Crystal record: SnTiS2Se2 (C2)

SnTiS2Se2 was modelled from SnPtS2Se2 (C2; itself made from SnS2 by substitution) by replacing Pt by Ti.

Method
Our DFT code relaxed the cell in PBEsol, with our DFT code's soft PAW datasets, plane waves to 420 eV, Gaussian smearing of 0.1 eV. That geometry also served for the hybrid HSE06 (our DFT code) and r2SCAN (VASP). A copy was also relaxed with the machine-learned potential PET-OMAD-S.

Computing times, on virtual CPUs of a shared AMD EPYC server
Method | k-points | One run
PBEsol (our DFT code) | 9×9×9 | 3.2 min on 1 CPU
r2SCAN (VASP) | 9×9×9 | not given
HISS (our DFT code) | 5×5×5 | 2.4 min on 2 CPUs
HSE06 (our DFT code) | 5×5×5 | 1.9 min on 2 CPUs
PET-OMAD-S | n/a | under 1 s on 1 CPU
One run is the wall time to compute the 6-atom cell from scratch, at fixed geometry with those k-points, plus any analysis of its bands, orbitals and charges, which differs between methods.

An atom moved by 1.3 Å as the cell relaxed, so its bonds may not be those that it was built with. The cell's proportions changed by 52% as it relaxed. The formation energy's elemental references include the S8 molecule.

Structure
{"space_group": "C2 (No. 5)", "abc_angstrom": [8.097, 10.329, 5.645], "angles": [90, 131.9, 90], "sites": [["S", "4c", 0.2701, 0.3358, 0.0489], ["Se", "4c", 0.2649, 0.079, 0.5147], ["Sn", "2a", 0, 0.2044, 0], ["Ti", "2b", 0, 0.7159, 0.5]]}

Properties
Band gap (eV): PBEsol gives 1.06, HSE06 gives 2.17, r2SCAN gives 1.48
Formation energy (eV/atom): PBEsol gives −0.593, PET-OMAD-S gives −0.587
Volume per atom (Å³): PBEsol gives 29.28, PET-OMAD-S gives 30.10
Harmonic-mean hole mass (m_e): PBEsol gives 0.94

In PBEsol the gap is indirect; the valence edge is mainly Se p and S p; the conduction edge is mainly Ti d.

Stability
At 0 K, PET-OMAD-S finds almost no stiffness against one strain.